MgPd5Hg2 (I4/mmm)

MgPd5Hg2 was built from MgPd5Zn2 (I4/mmm) by replacing Zn by Hg.

Method
We optimised the atoms and lattice with plane-wave r2SCAN in our DFT code, keeping the symmetry. For comparison we relaxed it with the hybrid HSE06 (our DFT code), PBEsol (our DFT code) and the machine-learned potential PET-MAD-S 1.6.

Computing times, on virtual CPUs of a shared AMD EPYC server
Method | k-points | One run
r2SCAN (our DFT code) | 10×10×10 | 1.7 min on 1 CPU
PBEsol (our DFT code) | 10×10×10 | 64 s on 1 CPU
r2SCAN (our DFT code, second run) | 10×10×10 | 52 s on 1 CPU
HSE06 (our DFT code) | 8×8×8 | 62 s on 12 CPUs
PET-MAD-S 1.6 | n/a | under 1 s on 1 CPU
One run is the wall time to compute the 8-atom cell from scratch, at fixed geometry with those k-points, plus any analysis of its bands, orbitals and charges, which differs between methods.

HSE06 tends to make a metal's bands too wide and its moments too large, so a GGA is often nearer to measurement. The density of states is a broadened average over interpolated bands, and can be 20% or more from the value at the Fermi level itself.

Structure
The crystal is tetragonal (I4/mmm). Its primitive cell in fractional coordinates:
a, b, c = 4.293, 4.293, 7.726 Å; α, β, γ = 106.13°, 106.13°, 90°
Mg 0 0 0
Hg 0.7487 0.7487 0.4974
Hg 0.2513 0.2513 0.5026
Pd 0.5 0.5 0
Pd 0.8804 0.3804 0.7607
Pd 0.1196 0.6196 0.2393
Pd 0.3804 0.8804 0.7607
Pd 0.6196 0.1196 0.2393

Properties
Property | Method and value
Formation energy (eV/atom) | r2SCAN gives −0.361, HSE06 gives −0.510, PBEsol gives −0.364, PET-MAD-S 1.6 gives −0.344
Volume per atom (Å³) | r2SCAN gives 16.36, HSE06 gives 16.42, PBEsol gives 15.96, PET-MAD-S 1.6 gives 16.46
Bulk modulus (GPa) | r2SCAN gives 136, PBEsol gives 149, PET-MAD-S 1.6 gives 121
Density of states at E_F (states/eV per atom) | r2SCAN gives 0.17, HSE06 gives 0.13, PBEsol gives 0.19
Shear modulus (GPa) | r2SCAN gives 38, PBEsol gives 44, PET-MAD-S 1.6 gives 26
Debye temperature from elasticity (K) | r2SCAN gives 235, PBEsol gives 251, PET-MAD-S 1.6 gives 196

It has no band gap in r2SCAN. It has none in HSE06 either. GAM in the program VASP disagrees on the volume per atom, giving 17.70 Å³.

Stability
At 0 K, PBEsol finds no imaginary vibration at the zone centre.